Relaxed structures: NbAsP

In NbAsP, one P atom in 12 was replaced by O, Cl or Se. All runs used one cell of 36 atoms, in which the atoms and the lattice relaxed.

NbAsP (C2/m), relaxed in PBEsol:
{"group": "C2/m", "cell": {"a": 9.138, "b": 3.321, "c": 7.573, "beta": 120.17}, "sites": [["As", "4i", 0.0944, 0.5, 0.89], ["Nb", "4i", 0.1631, 0, 0.208], ["P", "4i", 0.1322, 0, 0.5267]]}

O substituting for P in NbAsP (C2/m), 1 in 12, relaxed in PBEsol:
36
Lattice="0.7492 4.9901 6.466 0.7492 -4.9901 6.466 9.1037 0 -0.077" pbc="T T T"
As 3.263 0 0.731
Nb 0.653 0 1.373
O 6.339 0 2.868
P 1.518 -1.691 3.038
P 1.518 1.691 3.038
P 8.041 0 3.277
P 3.702 -1.703 3.403
P 3.702 1.703 3.403
Nb 9.12 -1.644 5.001
Nb 4.653 0 4.99
Nb 9.12 1.644 5.001
Nb 4.615 -3.335 5.124
Nb 4.615 3.335 5.124
As 2.025 -3.334 5.744
As 2.055 0 5.707
As 2.025 3.334 5.744
As 6.575 -1.698 5.759
As 6.575 1.698 5.759
As 8.582 -3.298 7.096
As 4.038 -1.659 7.148
As 8.57 0 7.088
As 4.038 1.659 7.148
As 8.582 3.298 7.096
Nb 1.451 -1.648 7.775
Nb 5.991 0 7.771
Nb 1.451 1.648 7.775
Nb 6.041 -3.387 7.877
Nb 6.041 3.387 7.877
P 6.86 -1.634 9.5
P 2.3 0 9.512
P 6.86 1.634 9.5
P 9.065 -1.645 9.781
P 9.065 1.645 9.781
P 4.51 0 9.853
Nb 9.921 0 11.512
As 7.355 0 12.216

Cl substituting for P in NbAsP (C2/m), 1 in 12, relaxed in PBEsol:
36
Lattice="0.7881 5.0148 6.5323 0.7881 -5.0148 6.5323 9.1775 0 -0.0304" pbc="T T T"
As 3.299 0 0.685
Nb 0.725 0 1.277
Cl 6.182 0 3.021
P 1.524 -1.673 3.082
P 1.524 1.673 3.082
P 3.732 -1.693 3.437
P 8.855 0 3.441
P 3.732 1.693 3.437
Nb 4.668 0 5.124
Nb 4.66 -3.328 5.156
Nb 9.271 -1.679 5.183
Nb 9.271 1.679 5.183
Nb 4.66 3.328 5.156
As 2.065 -3.332 5.787
As 6.651 -1.676 5.825
As 6.651 1.676 5.825
As 2.065 3.332 5.787
As 2.092 0 5.864
As 8.671 -3.36 7.223
As 4.079 -1.668 7.226
As 8.678 0 7.246
As 4.079 1.668 7.226
As 8.671 3.36 7.223
Nb 6.059 -3.339 7.885
Nb 1.48 -1.678 7.904
Nb 6.069 0 7.878
Nb 1.48 1.678 7.904
Nb 6.059 3.339 7.885
P 6.936 -1.657 9.598
P 2.373 0 9.61
P 6.936 1.657 9.598
P 9.154 -1.693 9.959
P 4.588 0 9.964
P 9.154 1.693 9.959
Nb 10.031 0 11.646
As 7.441 0 12.327

Se substituting for P in NbAsP (C2/m), 1 in 12, relaxed in PBEsol:
36
Lattice="0.7823 5.0006 6.5576 0.7823 -5.0006 6.5576 9.1604 0 -0.0369" pbc="T T T"
As 3.297 0 0.693
Nb 0.711 0 1.321
P 1.545 -1.662 3.095
Se 6.22 0 3.076
P 1.545 1.662 3.095
P 3.76 -1.677 3.447
P 8.591 0 3.426
P 3.76 1.677 3.447
Nb 4.653 -3.33 5.173
Nb 9.245 -1.672 5.176
Nb 4.646 0 5.18
Nb 9.245 1.672 5.176
Nb 4.653 3.33 5.173
As 2.062 -3.328 5.823
As 6.64 -1.671 5.836
As 6.64 1.671 5.836
As 2.062 3.328 5.823
As 2.066 0 5.862
As 8.656 -3.338 7.231
As 8.656 3.338 7.231
As 4.066 -1.665 7.259
As 8.657 0 7.253
As 4.066 1.665 7.259
Nb 6.053 -3.32 7.9
Nb 1.477 -1.671 7.928
Nb 6.057 0 7.905
Nb 1.477 1.671 7.928
Nb 6.053 3.32 7.9
P 6.922 -1.647 9.634
P 6.922 1.647 9.634
P 2.353 0 9.652
P 9.143 -1.674 9.984
P 4.57 0 9.999
P 9.143 1.674 9.984
Nb 10.013 0 11.701
As 7.422 0 12.373
